Relaxed structures: In3Ga2Sb5

In In3Ga2Sb5, one Sb atom in 15 (site 3 of 3) was replaced by Ge, As or Sn. All runs used one cell of 30 atoms, in which the atoms and the lattice relaxed.

In3Ga2Sb5 (F222), relaxed in r2SCAN:
{"group": "F222", "cell": {"a": 6.376, "b": 6.377, "c": 32.084}, "sites": [["Ga", "8g", 0, 0, 0.4013], ["In", "4a", 0, 0, 0], ["In", "8g", 0, 0, 0.1975], ["Sb", "4d", 0.25, 0.25, 0.75], ["Sb", "8h", 0.25, 0.25, 0.1447], ["Sb", "8h", 0.25, 0.25, 0.5527]]}

In3Ga2Sb5 (F222), relaxed in PBEsol:
{"group": "F222", "cell": {"a": 6.346, "b": 6.348, "c": 31.906}, "sites": [["Ga", "8g", 0, 0, 0.4013], ["In", "4a", 0, 0, 0], ["In", "8g", 0, 0, 0.1975], ["Sb", "4d", 0.25, 0.25, 0.75], ["Sb", "8h", 0.25, 0.25, 0.1447], ["Sb", "8h", 0.25, 0.25, 0.5527]]}

In3Ga2Sb5 (F222), relaxed in HSE06:
{"group": "F222", "cell": {"a": 6.372, "b": 6.374, "c": 32.017}, "sites": [["Ga", "8g", 0, 0, 0.4012], ["In", "4a", 0, 0, 0], ["In", "8g", 0, 0, 0.1976], ["Sb", "4d", 0.25, 0.25, 0.75], ["Sb", "8h", 0.25, 0.25, 0.1449], ["Sb", "8h", 0.25, 0.25, 0.5526]]}

Ge substituting for Sb (site 3 of 3) in In3Ga2Sb5 (F222), 1 in 15, relaxed in r2SCAN:
{"group": "F222", "cell": {"a": 6.333, "b": 18.965, "c": 32.095}, "sites": [["Ga", "8h", 0.25, 0.25, 0.6503], ["Ga", "16k", 0.2483, 0.0833, 0.3498], ["Ge", "4a", 0, 0, 0], ["In", "4c", 0.25, 0.25, 0.25], ["In", "8h", 0.25, 0.25, 0.0523], ["In", "8i", 0.25, 0.0833, 0.75], ["In", "16k", 0.2354, 0.0778, 0.9511], ["Sb", "8f", 0, 0.1651, 0.5], ["Sb", "8g", 0, 0, 0.1967], ["Sb", "8g", 0, 0, 0.3964], ["Sb", "16k", 0.0001, 0.1668, 0.6969], ["Sb", "16k", 0.0031, 0.1653, 0.8957]]}

Ge substituting for Sb (site 3 of 3) in In3Ga2Sb5 (F222), 1 in 15, relaxed in PBEsol:
{"group": "F222", "cell": {"a": 6.303, "b": 18.876, "c": 31.941}, "sites": [["Ga", "8h", 0.25, 0.25, 0.6504], ["Ga", "16k", 0.2483, 0.0833, 0.3498], ["Ge", "4a", 0, 0, 0], ["In", "4c", 0.25, 0.25, 0.25], ["In", "8h", 0.25, 0.25, 0.0524], ["In", "8i", 0.25, 0.0832, 0.75], ["In", "16k", 0.2357, 0.078, 0.9511], ["Sb", "8f", 0, 0.1652, 0.5], ["Sb", "8g", 0, 0, 0.1967], ["Sb", "8g", 0, 0, 0.3965], ["Sb", "16k", 0, 0.1668, 0.3031], ["Sb", "16k", 0.0035, 0.1652, 0.8957]]}

Ge substituting for Sb (site 3 of 3) in In3Ga2Sb5 (F222), 1 in 15, relaxed in HSE06:
{"group": "F222", "cell": {"a": 6.326, "b": 18.995, "c": 32.072}, "sites": [["Ga", "8h", 0.25, 0.25, 0.1504], ["Ga", "16k", 0.2482, 0.0833, 0.8498], ["Ge", "4b", 0, 0, 0.5], ["In", "4d", 0.25, 0.25, 0.75], ["In", "8h", 0.25, 0.25, 0.5523], ["In", "8i", 0.25, 0.0832, 0.25], ["In", "16k", 0.2357, 0.0781, 0.451], ["Sb", "8f", 0, 0.1652, 0], ["Sb", "8g", 0, 0, 0.1035], ["Sb", "8g", 0, 0, 0.3032], ["Sb", "16k", 0, 0.1668, 0.197], ["Sb", "16k", 0.003, 0.1654, 0.3958]]}

As substituting for Sb (site 3 of 3) in In3Ga2Sb5 (F222), 1 in 15, relaxed in r2SCAN:
{"group": "F222", "cell": {"a": 6.348, "b": 19.039, "c": 31.93}, "sites": [["As", "4b", 0, 0, 0.5], ["Ga", "8h", 0.25, 0.25, 0.15], ["Ga", "16k", 0.2474, 0.0833, 0.8495], ["In", "4d", 0.25, 0.25, 0.75], ["In", "8h", 0.25, 0.25, 0.5525], ["In", "8i", 0.25, 0.0836, 0.25], ["In", "16k", 0.2386, 0.0795, 0.4503], ["Sb", "8f", 0, 0.1651, 0], ["Sb", "8g", 0, 0, 0.1034], ["Sb", "8g", 0, 0, 0.3033], ["Sb", "16k", 0.0004, 0.1671, 0.1968], ["Sb", "16k", 0.0004, 0.1652, 0.3958]]}

As substituting for Sb (site 3 of 3) in In3Ga2Sb5 (F222), 1 in 15, relaxed in PBEsol:
{"group": "F222", "cell": {"a": 6.319, "b": 18.951, "c": 31.765}, "sites": [["As", "4a", 0, 0, 0], ["Ga", "8h", 0.25, 0.25, 0.65], ["Ga", "16k", 0.2473, 0.0833, 0.3495], ["In", "4c", 0.25, 0.25, 0.25], ["In", "8h", 0.25, 0.25, 0.0525], ["In", "8i", 0.25, 0.0837, 0.75], ["In", "16k", 0.2387, 0.0795, 0.9503], ["Sb", "8f", 0, 0.1652, 0.5], ["Sb", "8g", 0, 0, 0.1968], ["Sb", "8g", 0, 0, 0.3967], ["Sb", "16k", 0.0004, 0.1671, 0.6968], ["Sb", "16k", 0.0006, 0.1651, 0.8958]]}

As substituting for Sb (site 3 of 3) in In3Ga2Sb5 (F222), 1 in 15, relaxed in HSE06:
{"group": "F222", "cell": {"a": 6.343, "b": 19.027, "c": 31.854}, "sites": [["As", "4a", 0, 0, 0], ["Ga", "8h", 0.25, 0.25, 0.65], ["Ga", "16k", 0.2475, 0.0834, 0.3496], ["In", "4c", 0.25, 0.25, 0.25], ["In", "8h", 0.25, 0.25, 0.0524], ["In", "8i", 0.25, 0.0836, 0.75], ["In", "16k", 0.2389, 0.0796, 0.9503], ["Sb", "8f", 0, 0.1652, 0.5], ["Sb", "8g", 0, 0, 0.1968], ["Sb", "8g", 0, 0, 0.3968], ["Sb", "16k", 0.0004, 0.1652, 0.896], ["Sb", "16k", 0.0004, 0.1671, 0.6969]]}

As substituting for Sb (site 3 of 3) in In3Ga2Sb5 (F222), 1 in 15, relaxed in B3LYP:
{"group": "F222", "cell": {"a": 6.472, "b": 19.339, "c": 32.438}, "sites": [["As", "4a", 0, 0, 0], ["Ga", "8h", 0.25, 0.25, 0.6501], ["Ga", "16k", 0.2477, 0.0834, 0.3496], ["In", "4c", 0.25, 0.25, 0.25], ["In", "8h", 0.25, 0.25, 0.0523], ["In", "8i", 0.25, 0.0835, 0.75], ["In", "16k", 0.2393, 0.0797, 0.9503], ["Sb", "8f", 0, 0.1652, 0.5], ["Sb", "8g", 0, 0, 0.197], ["Sb", "8g", 0, 0, 0.3969], ["Sb", "16k", 0.0002, 0.1653, 0.8962], ["Sb", "16k", 0.0003, 0.167, 0.697]]}

Sn substituting for Sb (site 3 of 3) in In3Ga2Sb5 (F222), 1 in 15, relaxed in r2SCAN:
{"group": "F222", "cell": {"a": 6.361, "b": 19.045, "c": 32.281}, "sites": [["Ga", "8h", 0.25, 0.25, 0.1517], ["Ga", "16k", 0.2493, 0.0835, 0.6512], ["In", "4d", 0.25, 0.25, 0.75], ["In", "8h", 0.25, 0.25, 0.5524], ["In", "8i", 0.25, 0.0829, 0.25], ["In", "16k", 0.2465, 0.0815, 0.4479], ["Sb", "8f", 0, 0.1661, 0], ["Sb", "8g", 0, 0, 0.1057], ["Sb", "8g", 0, 0, 0.3028], ["Sb", "16k", 0.0001, 0.1665, 0.8026], ["Sb", "16k", 0.0021, 0.1668, 0.3946], ["Sn", "4b", 0, 0, 0.5]]}

Sn substituting for Sb (site 3 of 3) in In3Ga2Sb5 (F222), 1 in 15, relaxed in PBEsol:
{"group": "F222", "cell": {"a": 6.333, "b": 18.949, "c": 32.125}, "sites": [["Ga", "8h", 0.25, 0.25, 0.6517], ["Ga", "16k", 0.2493, 0.0835, 0.1512], ["In", "4c", 0.25, 0.25, 0.25], ["In", "8h", 0.25, 0.25, 0.0524], ["In", "8i", 0.25, 0.0829, 0.75], ["In", "16k", 0.2468, 0.0816, 0.9479], ["Sb", "8f", 0, 0.1661, 0.5], ["Sb", "8g", 0, 0, 0.1972], ["Sb", "8g", 0, 0, 0.3944], ["Sb", "16k", 0.0002, 0.1664, 0.3026], ["Sb", "16k", 0.0022, 0.1668, 0.8947], ["Sn", "4a", 0, 0, 0]]}

Sn substituting for Sb (site 3 of 3) in In3Ga2Sb5 (F222), 1 in 15, relaxed in HSE06:
{"group": "F222", "cell": {"a": 6.369, "b": 19.025, "c": 32.252}, "sites": [["Ga", "8h", 0.25, 0.25, 0.6516], ["Ga", "16k", 0.2492, 0.0834, 0.1512], ["In", "4c", 0.25, 0.25, 0.25], ["In", "8h", 0.25, 0.25, 0.0524], ["In", "8i", 0.25, 0.083, 0.75], ["In", "16k", 0.2473, 0.0816, 0.9479], ["Sb", "8f", 0, 0.1663, 0.5], ["Sb", "8g", 0, 0, 0.1974], ["Sb", "8g", 0, 0, 0.3944], ["Sb", "16k", 0.0002, 0.1665, 0.3025], ["Sb", "16k", 0.0019, 0.1668, 0.8948], ["Sn", "4a", 0, 0, 0]]}
